Relaxed structures: RbHO

In RbHO, every Rb atom was replaced by Na, K or Cs. Each began in the structure of RbHO, and the atoms and the lattice relaxed within its symmetry.

RbHO (Cmc21), relaxed in r2SCAN (our DFT code):
{"group": "Cmc2_1", "cell": {"a": 4.119, "b": 10.833, "c": 4.22}, "sites": [["H", "4a", 0, 0.4657, 0.3664], ["O", "4a", 0, 0.3997, 0.5222], ["Rb", "4a", 0, 0.138, 0.4992]]}

RbHO (Cmc21), relaxed in PBEsol (our DFT code):
{"group": "Cmc2_1", "cell": {"a": 4.112, "b": 10.592, "c": 4.16}, "sites": [["H", "4a", 0, 0.4707, 0.3569], ["O", "4a", 0, 0.4055, 0.5289], ["Rb", "4a", 0, 0.138, 0.5021]]}

RbHO (Cmc21), relaxed in r2SCAN+rVV10 (our DFT code):
{"group": "Cmc2_1", "cell": {"a": 4.079, "b": 10.697, "c": 4.184}, "sites": [["H", "4a", 0, 0.4675, 0.363], ["O", "4a", 0, 0.4013, 0.5228], ["Rb", "4a", 0, 0.1381, 0.5021]]}

RbHO (Cmc21), relaxed in mBEEF (VASP):
{"group": "Cmc2_1", "cell": {"a": 4.199, "b": 11.244, "c": 4.239}, "sites": [["H", "4a", 0, 0.4608, 0.3778], ["O", "4a", 0, 0.3933, 0.5175], ["Rb", "4a", 0, 0.1402, 0.4925]]}

RbHO (Cmc21), relaxed in LDA (CP2K):
{"group": "Cmc2_1", "cell": {"a": 4.051, "b": 10.296, "c": 4.056}, "sites": [["H", "4a", 0, 0.4761, 0.3465], ["O", "4a", 0, 0.4109, 0.5322], ["Rb", "4a", 0, 0.1395, 0.5091]]}

NaHO (Cmc21), relaxed in r2SCAN (our DFT code):
{"group": "Cmc2_1", "cell": {"a": 3.437, "b": 10.294, "c": 3.352}, "sites": [["H", "4a", 0, 0.4594, 0.6278], ["Na", "4a", 0, 0.1541, 0.5039], ["O", "4a", 0, 0.3784, 0.4806]]}

NaHO (Cmc21), relaxed in PBEsol (our DFT code):
{"group": "Cmc2_1", "cell": {"a": 3.474, "b": 9.94, "c": 3.373}, "sites": [["H", "4a", 0, 0.4662, 0.6409], ["Na", "4a", 0, 0.1512, 0.5001], ["O", "4a", 0, 0.3848, 0.4712]]}

NaHO (Cmc21), relaxed in r2SCAN+rVV10 (our DFT code):
{"group": "Cmc2_1", "cell": {"a": 3.419, "b": 10.165, "c": 3.338}, "sites": [["H", "4a", 0, 0.461, 0.6313], ["Na", "4a", 0, 0.1533, 0.5014], ["O", "4a", 0, 0.3795, 0.4795]]}

NaHO (Cmc21), relaxed in LDA (CP2K):
{"group": "Cmc2_1", "cell": {"a": 3.407, "b": 9.573, "c": 3.304}, "sites": [["H", "4a", 0, 0.4717, 0.6517], ["Na", "4a", 0, 0.151, 0.4928], ["O", "4a", 0, 0.3882, 0.4677]]}

KHO (Cmc21), relaxed in PBEsol (our DFT code):
{"group": "Cmc2_1", "cell": {"a": 3.924, "b": 10.244, "c": 3.936}, "sites": [["H", "4a", 0, 0.4707, 0.3554], ["K", "4a", 0, 0.1395, 0.5041], ["O", "4a", 0, 0.3998, 0.5283]]}

KHO (Cmc21), relaxed in r2SCAN+rVV10 (our DFT code):
{"group": "Cmc2_1", "cell": {"a": 3.888, "b": 10.342, "c": 3.945}, "sites": [["H", "4a", 0, 0.4674, 0.3618], ["K", "4a", 0, 0.1392, 0.5037], ["O", "4a", 0, 0.3956, 0.5223]]}

KHO (Cmc21), relaxed in mBEEF (VASP):
{"group": "Cmc2_1", "cell": {"a": 3.979, "b": 10.776, "c": 3.985}, "sites": [["H", "4a", 0, 0.4628, 0.3721], ["K", "4a", 0, 0.1417, 0.4971], ["O", "4a", 0, 0.3916, 0.5186]]}

KHO (Cmc21), relaxed in LDA (CP2K):
{"group": "Cmc2_1", "cell": {"a": 3.846, "b": 9.888, "c": 3.839}, "sites": [["H", "4a", 0, 0.4762, 0.6554], ["K", "4a", 0, 0.1399, 0.4887], ["O", "4a", 0, 0.4043, 0.4681]]}

CsHO (Cmc21), relaxed in r2SCAN+rVV10 (our DFT code):
{"group": "Cmc2_1", "cell": {"a": 4.279, "b": 11.265, "c": 4.437}, "sites": [["Cs", "4a", 0, 0.1391, 0.4976], ["H", "4a", 0, 0.4678, 0.3651], ["O", "4a", 0, 0.4086, 0.5251]]}

CsHO (Cmc21), relaxed in mBEEF (VASP):
{"group": "Cmc2_1", "cell": {"a": 4.472, "b": 12.192, "c": 4.544}, "sites": [["Cs", "4a", 0, 0.1415, 0.4799], ["H", "4a", 0, 0.4535, 0.3968], ["O", "4a", 0, 0.3872, 0.511]]}

CsHO (Cmc21), relaxed in LDA (CP2K):
{"group": "Cmc2_1", "cell": {"a": 4.249, "b": 10.89, "c": 4.279}, "sites": [["Cs", "4a", 0, 0.1404, 0.5038], ["H", "4a", 0, 0.4762, 0.3499], ["O", "4a", 0, 0.419, 0.5341]]}

CsHO (Cmc21), held on the lattice of RbHO, relaxed in r2SCAN (our DFT code):
{"group": "Cmc2_1", "cell": {"a": 4.12, "b": 10.838, "c": 4.218}, "sites": [["Cs", "4a", 0, 0.1419, 0.5081], ["H", "4a", 0, 0.4738, 0.3535], ["O", "4a", 0, 0.4136, 0.5262]]}

CsHO (Cmc21), held on the lattice of RbHO, relaxed in PBEsol (our DFT code):
{"group": "Cmc2_1", "cell": {"a": 4.112, "b": 10.592, "c": 4.16}, "sites": [["Cs", "4a", 0, 0.1423, 0.5115], ["H", "4a", 0, 0.4776, 0.3454], ["O", "4a", 0, 0.417, 0.5308]]}

CsHO (Cmc21), held on the lattice of RbHO, relaxed in r2SCAN+rVV10 (our DFT code):
{"group": "Cmc2_1", "cell": {"a": 4.079, "b": 10.701, "c": 4.185}, "sites": [["Cs", "4a", 0, 0.1426, 0.5103], ["H", "4a", 0, 0.4753, 0.3505], ["O", "4a", 0, 0.4149, 0.527]]}

CsHO (Cmc21), held on the lattice of RbHO, relaxed in mBEEF (VASP):
{"group": "Cmc2_1", "cell": {"a": 4.199, "b": 11.241, "c": 4.239}, "sites": [["Cs", "4a", 0, 0.1418, 0.5029], ["H", "4a", 0, 0.4708, 0.3606], ["O", "4a", 0, 0.4108, 0.5243]]}

CsHO (Cmc21), held on the lattice of RbHO, relaxed in LDA (CP2K):
{"group": "Cmc2_1", "cell": {"a": 4.049, "b": 10.299, "c": 4.059}, "sites": [["Cs", "4a", 0, 0.1441, 0.5191], ["H", "4a", 0, 0.4826, 0.3351], ["O", "4a", 0, 0.4216, 0.5335]]}
